Relaxed structures: AgInSe2

A uniaxial stress strained AgInSe2 along [11-20]. Positive strain is tensile. The atoms and the rest of the lattice relaxed, so that the only stress is the imposed one.

AgInSe2 (R-3m), -1% uniaxial strain along [11-20], relaxed in PBEsol (GPAW):
{"group": "C2/m", "cell": {"a": 6.839, "b": 3.897, "c": 6.855, "beta": 109.32}, "sites": [["Ag", "2a", 0, 0, 0], ["In", "2d", 0, 0.5, 0.5], ["Se", "4i", 0.2495, 0.5, 0.2496]]}

AgInSe2 (R-3m), +1% uniaxial strain along [11-20], relaxed in PBEsol (GPAW):
{"group": "C2/m", "cell": {"a": 6.799, "b": 3.976, "c": 6.809, "beta": 109.56}, "sites": [["Ag", "2a", 0, 0, 0], ["In", "2d", 0, 0.5, 0.5], ["Se", "4i", 0.2499, 0.5, 0.2492]]}

AgInSe2 (R-3m), +2% uniaxial strain along [11-20], relaxed in r2SCAN (VASP):
{"group": "C2/m", "cell": {"a": 6.827, "b": 4.045, "c": 7.007, "beta": 109.9}, "sites": [["Ag", "2a", 0, 0, 0], ["In", "2d", 0, 0.5, 0.5], ["Se", "4i", 0.2444, 0.5, 0.2601]]}

AgInSe2 (R-3m), +2% uniaxial strain along [11-20], relaxed in PBEsol (GPAW):
{"group": "C2/m", "cell": {"a": 6.779, "b": 4.015, "c": 6.788, "beta": 109.72}, "sites": [["Ag", "2a", 0, 0, 0], ["In", "2d", 0, 0.5, 0.5], ["Se", "4i", 0.2496, 0.5, 0.2489]]}

AgInSe2 (R-3m), +2% uniaxial strain along [11-20], other dimensions held, relaxed in r2SCAN (VASP):
{"group": "C2/m", "cell": {"a": 6.868, "b": 4.045, "c": 7.013, "beta": 109.05}, "sites": [["Ag", "2a", 0, 0, 0], ["In", "2d", 0, 0.5, 0.5], ["Se", "4i", 0.2486, 0, 0.7389]]}

AgInSe2 (R-3m), +2% uniaxial strain along [11-20], other dimensions held, relaxed in PBEsol (GPAW):
{"group": "C2/m", "cell": {"a": 6.818, "b": 4.015, "c": 6.831, "beta": 109.43}, "sites": [["Ag", "2a", 0, 0, 0], ["In", "2d", 0, 0.5, 0.5], ["Se", "4i", 0.2488, 0, 0.7502]]}
